Computed properties of Mo4Co3Ir3 (P3m1)

Mo4Co3Ir3 was built from Mo4Ru3Ni3 (P3m1; itself made from Ru by substitution) by replacing Ru by Co, then replacing Ni by Ir.

VASP relaxed the cell in r2SCAN, with PBE PAW potentials (Co, Mo_sv, Ir), a 500 eV cutoff, Gaussian smearing of 0.1 eV. A copy was also relaxed with PBEsol (VASP) and the machine-learned potential MACE-MPA-0.

Computing times, on virtual CPUs of a shared Intel Xeon server
Method | k-points | One run
r2SCAN (VASP) | 14×14×2 | not given
r2SCAN (GPAW) | 14×14×2 | 24 min on 8 CPUs
PBEsol (VASP) | 14×14×2 | not given
MACE-MPA-0 | n/a | under 1 s on 1 CPU
PBEsol+DMFT (w2dynamics) | 16×16×2 | not given
One run is the wall time to compute the 10-atom cell from scratch, at fixed geometry with those k-points, plus any analysis of its bands, orbitals and charges, which differs between methods. DMFT's k-points and times are for primitive cells, which can have fewer atoms, and one run covers its bands and all the iterations of its loop.

A machine-learned potential finds that this structure, once disturbed, distorts and gains at least 7 meV per atom. r2SCAN tends to overstate a metal's moments. The density of states is a broadened average over interpolated bands, and can be 20% or more from the value at the Fermi level itself. The spins were started parallel, and another order may lie lower.

The crystal is trigonal (P3m1). Its primitive cell in POSCAR format:
Mo4Co3Ir3
1.0
2.719 0 0
-1.3595 2.3547 0
0 0 21.8882
Ir Mo Co
3 4 3
Direct
0.6667 0.3333 0.2438
0 0 0.762
0 0 0.9525
0.6667 0.3333 0.0531
0.6667 0.3333 0.4343
0 0 0.5479
0.6667 0.3333 0.6617
0 0 0.1487
0 0 0.339
0.6667 0.3333 0.857

At 0 K, MACE-MPA-0 finds it unstable, with imaginary vibration at the zone centre (down to 39i cm⁻¹). In r2SCAN it is unstable against its elements.

Property | Method and value
Formation energy (eV/atom) | r2SCAN gives 0.123, PBEsol gives 0.094, MACE-MPA-0 gives 0.113
Spin moment per atom (μB) | r2SCAN gives 0.54, PBEsol gives 0.31
Volume per atom (Å³) | r2SCAN gives 14.01, PBEsol gives 13.59, MACE-MPA-0 gives 13.94
Density of states at E_F (states/eV per atom) | r2SCAN gives 0.92, PBEsol gives 1.11

It has no band gap in r2SCAN, and the states at the Fermi level are mainly Co d, Mo d and Ir d. Dynamical mean-field theory (PBEsol+DMFT in w2dynamics; U = 7.3 eV and J = 0.88 eV on Co d; U = 3.2 eV and J = 0.53 eV on Mo d) describes the paramagnet at 600 K. Such results depend on U and J. The paramagnet is a Fermi liquid. It has a mass enhancement of 1.7 and unscreened d moments of up to 0.9 μB.